Trigonal InGa3NSb3 from first principles

This crystal was modelled from InGa3NAs3 (R3m; itself made from GaAs by substitution) by replacing As by Sb.

How was it computed?
The geometry is from PBEsol (420 eV cutoff) under symmetry constraints. Values from the machine-learned potential PET-OMAD-S follow a separate relaxation.

Computing times, on virtual CPUs of a shared Intel Xeon (Granite Rapids) server
Method | k-points | One run
PBEsol | 10×10×10 | 4.4 min on 2 CPUs
r2SCAN | 10×10×10 | 4.1 min on 1 CPU
PET-OMAD-S | n/a | under 1 s on 1 CPU
One run is the wall time to compute the 8-atom cell from scratch, at fixed geometry with those k-points, plus any analysis of its bands, orbitals and charges, which differs between methods.

A machine-learned potential finds that this structure, once disturbed, distorts and gains at least 159 meV per atom. The density of states is a broadened average over interpolated bands, and can be 20% or more from the value at the Fermi level itself.

What does the calculation predict?
Property | Method and value
Formation energy (eV/atom) | PBEsol gives 0.181, PET-OMAD-S gives 0.167
Volume per atom (Å³) | PBEsol gives 25.50, PET-OMAD-S gives 25.30
Density of states at E_F (states/eV per atom) | PBEsol gives 0.25

It has no band gap in PBEsol.

What is known of its stability?
At 0 K, PET-OMAD-S finds it unstable, with imaginary vibration at the zone centre (down to 63i cm⁻¹). In PBEsol it is unstable against its elements.

Where are the atoms?
{"space_group": "R3m (No. 160, hexagonal axes)", "abc_angstrom": [4.125, 4.125, 41.52], "angles": [90, 90, 120], "sites": [["N", "3a", 0, 0, 0.0592], ["Ga", "3a", 0, 0, 0.0131], ["Ga", "3a", 0, 0, 0.7352], ["Ga", "3a", 0, 0, 0.2572], ["Sb", "3a", 0, 0, 0.8001], ["Sb", "3a", 0, 0, 0.5662], ["Sb", "3a", 0, 0, 0.32], ["In", "3a", 0, 0, 0.499]]}